Tetragonal HgTl2Cl2 from first principles

This crystal was derived from HgTl2F2 (I4/mmm) by replacing F by Cl.

Structure relaxed by r2SCAN in our DFT code. Also run on that structure: the hybrid HSE06 (VASP). Relaxed separately: PBEsol (VASP) and the machine-learned potential PET-MAD-S 1.6.

Computing times, on virtual CPUs of a shared AMD EPYC server
Method | k-points | One run
r2SCAN (our DFT code) | 5×5×5 | 26 s on 1 CPU
PBEsol (VASP) | 5×5×5 | not given
mBJ (VASP) | 5×5×5 | not given
OFR2 (VASP) | 5×5×5 | not given
HSE06 (VASP) | 3×3×3 | not given
PET-MAD-S 1.6 | n/a | under 1 s on 1 CPU
One run is the wall time to compute the 5-atom cell from scratch, at fixed geometry with those k-points, plus any analysis of its bands, orbitals and charges, which differs between methods.

Spin-orbit coupling is left out of the properties listed below, though the crystal holds Hg and Tl.

Tetragonal, I4/mmm (No. 139), with a = 5.235 Å, c = 13.242 Å
Cl 4d (0, 1/2, 1/4)
Hg 2a (0, 0, 0)
Tl 4e (0, 0, 0.3604)

At 0 K, r2SCAN finds a vibration that is very soft or unstable.

Property | Method and value
Band gap (eV) | r2SCAN gives 2.59, HSE06 gives 3.02, PBEsol gives 1.99
Formation energy (eV/atom) | r2SCAN gives −0.839, PBEsol gives −0.644, PET-MAD-S 1.6 gives −0.848
Volume per atom (Å³) | r2SCAN gives 36.29, PBEsol gives 34.44, PET-MAD-S 1.6 gives 36.71
Harmonic-mean electron mass (m_e) | r2SCAN gives 0.354, PBEsol gives 0.325
Harmonic-mean hole mass (m_e) | r2SCAN gives 2.07, PBEsol gives 1.93
Mean electronic permittivity | r2SCAN gives 4.09, PBEsol gives 4.65
Highest TO phonon at Γ (cm⁻¹) | r2SCAN gives 142, PBEsol gives 147, PET-MAD-S 1.6 gives 141

In r2SCAN the gap is indirect; the valence edge is mainly Cl p and Tl s; the conduction edge is mainly Tl p.